Monoclinic La3Tl3SeS2Te3 from first principles

La3Tl3SeS2Te3 was built from LaTlSeTe (R3m) by replacing 66.7% of the Se by S in an ordered pattern.

Method
Our DFT code relaxed the cell in r2SCAN, with our DFT code's soft PAW datasets, plane waves to 500 eV, Gaussian smearing of 0.02 eV. That geometry also served for the hybrid HSE06 (our DFT code). A copy was also relaxed with PBEsol (our DFT code).

Computing times, on virtual CPUs of a shared AMD EPYC server
Method | k-points | One run
r2SCAN (our DFT code) | 4×4×3 | 2.2 min on 1 CPU
PBEsol (our DFT code) | 4×4×3 | 68 s on 1 CPU
HSE06 (our DFT code) | 2×2×2 | 77 s on 1 CPU
One run is the wall time to compute the 12-atom cell from scratch, at fixed geometry with those k-points, plus any analysis of its bands, orbitals and charges, which differs between methods.

Spin-orbit coupling is left out of the properties listed below, though the crystal holds Te and Tl. The formation energy's elemental references include the S8 molecule.

Structure
The crystal is monoclinic, Cm (No. 8), with a = 7.789 Å, b = 13.492 Å, c = 8.260 Å, β = 108.4°. Its sites are S 4b (0.101, 0.3327, 0.305); Se 2a (0.095, 0, 0.282); Te 4b (0.074, 0.1641, 0.722), 2a (0.573, 0, 0.722); La 2a (0.816, 0, 0.467), 4b (0.326, 0.1697, 0.470); Tl 4b (0.331, 0.3322, 0.994), 2a (0.335, 0, 0.997). La has 2 S at 2.88, 1 Se at 3.02 and 3 Te at 3.24 to 3.28 Å; Tl has 1 Se at 3.43 to 3.45 and 3 Te at 3.36 to 3.37 Å.

Properties
Property | r2SCAN | HSE06 | PBEsol
Band gap (eV) | 1.82 | 2.05 | 1.29
Formation energy (eV/atom) | −1.538 | n/a | −1.276
Volume per atom (Å³) | 34.33 | n/a | 32.45
Mean static permittivity | 19.5 | n/a | 20.0
Bulk modulus (GPa) | n/a | n/a | 34

In r2SCAN the gap is indirect; the valence edge is mainly Te p and Tl s. PBEsol in the program GPAW has no result, as it didn't converge within the allowed steps.

Stability
At 0 K, r2SCAN finds no imaginary vibration at the zone centre.